Relaxed structures: Ge2SSe

Sheets with different numbers of (001) layers were taken from layered Ge2SSe, stacked as in the bulk. Indices refer to the conventional cell of the ordered crystal (Pmc21). Each sheet stands free in vacuum, and its atoms and in-plane lattice relaxed.

Ge2SSe (Pmc21), relaxed in rev-vdW-DF2 (Quantum ESPRESSO):
{"group": "Pmc2_1", "cell": {"a": 3.791, "b": 8.637, "c": 10.872}, "sites": [["Ge", "2a", 0, 0.1779, 0.1222], ["Ge", "2a", 0, 0.3096, 0.6289], ["Ge", "2b", 0.5, 0.0746, 0.8765], ["Ge", "2b", 0.5, 0.4432, 0.3726], ["S", "2a", 0, 0.3721, 0.8487], ["S", "2b", 0.5, 0.1252, 0.6557], ["Se", "2a", 0, 0.1281, 0.3568], ["Se", "2b", 0.5, 0.3804, 0.1387]]}

A sheet of Ge2SSe (Pmc21), 1 layer, relaxed in rev-vdW-DF2 (Quantum ESPRESSO):
8
Lattice="8.4764 0 0 0 3.8417 0 0 0 15.7636" pbc="T T F"
Se 1.136 0 6.587
Ge 7.822 1.921 6.554
Ge 3.697 1.921 6.706
S 5.327 0 6.764
S 7.456 1.921 8.93
Ge 1.455 0 9.119
Ge 5.832 0 9.107
Se 3.24 1.921 9.206

A sheet of Ge2SSe (Pmc21), 2 layers, relaxed in rev-vdW-DF2 (Quantum ESPRESSO):
16
Lattice="8.6164 0 0 0 3.8066 0 0 0 21.201" pbc="T T F"
Ge 3.769 1.903 6.618
Ge 7.914 1.903 6.558
Se 1.073 0 6.67
S 5.378 0 6.812
S 7.522 1.903 8.943
Se 3.246 1.903 9.111
Ge 1.479 0 9.204
Ge 5.912 0 9.191
Ge 0.667 1.903 11.924
Ge 4.861 1.903 12.028
Se 7.522 0 12.111
S 3.248 0 12.208
S 1.116 1.903 14.306
Ge 2.722 0 14.556
Ge 7.136 0 14.637
Se 5.367 1.903 14.567
